Computed properties of NaAcPb2Se4 (I4/mmm)

NaAcPb2Se4 was built from NaAcPb2S4 (I4/mmm) by replacing S by Se.

Method
r2SCAN: meta-GGA DFT (our DFT code), gave the structure
HSE06: hybrid DFT (VASP), at the r2SCAN geometry
PBEsol: plane-wave DFT (our DFT code), relaxed for itself
MACE-MPA-0: machine-learned potential, relaxed for itself

Computing times, on virtual CPUs of a shared AMD EPYC server
Method | k-points | One run
r2SCAN (our DFT code) | 6×6×6 | 1.7 min on 1 CPU
PBEsol (our DFT code) | 6×6×6 | 60 s on 1 CPU
r2SCAN+rVV10 (VASP) | 6×6×6 | not given
mTASK (VASP) | 6×6×6 | not given
B3PW91 (VASP) | 4×4×4 | not given
HSE06 (VASP) | 4×4×4 | not given
MACE-MPA-0 | n/a | under 1 s on 1 CPU
One run is the wall time to compute the 8-atom cell from scratch, at fixed geometry with those k-points, plus any analysis of its bands, orbitals and charges, which differs between methods.

Spin-orbit coupling is left out of the properties listed below, though the crystal holds Ac and Pb.

Properties
Property | r2SCAN | HSE06 | PBEsol | MACE-MPA-0
Band gap (eV) | 1.19 | 1.37 | 0.75 | n/a
Formation energy (eV/atom) | −1.356 | n/a | −1.127 | −1.162
Volume per atom (Å³) | 29.83 | n/a | 28.81 | 30.11
Bulk modulus (GPa) | n/a | n/a | 48 | 41
Harmonic-mean electron mass (m_e) | 0.165 | n/a | 0.135 | n/a
Harmonic-mean hole mass (m_e) | 0.17 | n/a | 0.13 | n/a
Shear modulus (GPa) | n/a | n/a | 24 | 21

In r2SCAN the gap is direct; the valence edge is mainly Se p and Pb s; the conduction edge is mainly Pb p. mTASK in the program VASP disagrees on the band gap, giving 1.90 eV. The hybrid B3PW91 in the program VASP disagrees on the band gap, giving 1.78 eV.

Stability
At 0 K, r2SCAN finds a vibration that is very soft or unstable, though PBEsol finds no imaginary vibration at the zone centre.

Structure
The crystal is tetragonal, I4/mmm (No. 139), with a = 6.199 Å, c = 12.423 Å. Its sites are Na 2a (0, 0, 0); Se 4c (0, 1/2, 0), 4e (0, 0, 0.2499); Pb 4d (0, 1/2, 1/4); Ac 2b (0, 0, 1/2). Na has 6 Se at 3.10 Å; Ac has 6 Se at 3.10 to 3.11 Å; Pb has 6 Se at 3.10 to 3.11 Å.